Crystal record: Ti2VN3 (P21/m)

The starting structure is that of TiN (Fm-3m), with 1/3 of the Ti replaced by V in one ordered arrangement.

How was it computed?
We optimised the atoms and lattice with plane-wave PBEsol in Quantum ESPRESSO, keeping the symmetry. For comparison we relaxed it with the machine-learned potential PET-OMAD-S.

Computing times, on virtual CPUs of a shared AMD EPYC server
Method | k-points | One run
PBEsol (Quantum ESPRESSO) | 6×10×4 | 2.2 min on 8 CPUs
r2SCAN (VASP) | 6×10×4 | not given
r2SCAN-L (VASP) | 6×10×4 | not given
MGGAC (VASP) | 6×10×4 | not given
PET-OMAD-S | n/a | under 1 s on 1 CPU
One run is the wall time to compute the 12-atom cell from scratch, at fixed geometry with those k-points, plus any analysis of its bands, orbitals and charges, which differs between methods.

The density of states is a broadened average over interpolated bands, and can be 20% or more from the value at the Fermi level itself.

Where are the atoms?
The crystal is monoclinic (P21/m). Its primitive cell in extended XYZ format, in Å:
12
Lattice="5.0954 0 -0.0064 0 2.9431 0 -0.009 0 7.2069" pbc="T T T"
N 4.676 2.207 1.215
N 2.967 2.207 5.986
N 3.823 0.736 3.617
N 1.264 2.207 3.584
N 2.12 0.736 1.214
N 0.411 0.736 5.985
Ti 3.004 2.207 2.393
Ti 3.837 0.736 7.161
Ti 1.25 2.207 0.039
Ti 2.083 0.736 4.808
V 4.685 2.207 4.751
V 0.401 0.736 2.45

What is known of its stability?
At 0 K, PET-OMAD-S finds it unstable, with imaginary vibration in a supercell of 48 atoms (down to 195i cm⁻¹).

What does the calculation predict?
Method | Formation energy (eV/atom) | Volume per atom (Å³) | Bulk modulus (GPa) | Density of states within 0.4 eV of E_F (states/eV per atom)
PBEsol | −1.713 | 9.01 | n/a | 0.51
PET-OMAD-S | −1.699 | 9.01 | 271 | n/a

It has no band gap in PBEsol, and the states at the Fermi level are mainly V d and Ti d.